Relaxed structures: In2GeSiO7

In In2GeSiO7, every Si atom was replaced by Sn or Hf. Each began in the structure of In2GeSiO7, and the atoms and the lattice relaxed within its symmetry.

In2GeHfO7 (Cm), relaxed in PBE (Quantum ESPRESSO) (doubtful):
{"group": "Cm", "cell": {"a": 6.746, "b": 9.023, "c": 5.348, "beta": 101.51}, "sites": [["Ge", "2a", 0.2664, 0.5, 0.5953], ["Hf", "2a", 0.2585, 0, 0.4081], ["In", "4b", 0.0015, 0.3068, 0.9966], ["O", "2a", 0.0677, 0.5, 0.3137], ["O", "2a", 0.4081, 0, 0.7742], ["O", "2a", 0.4857, 0.5, 0.4705], ["O", "4b", 0.2415, 0.1817, 0.1942], ["O", "4b", 0.2638, 0.3347, 0.7783]]}
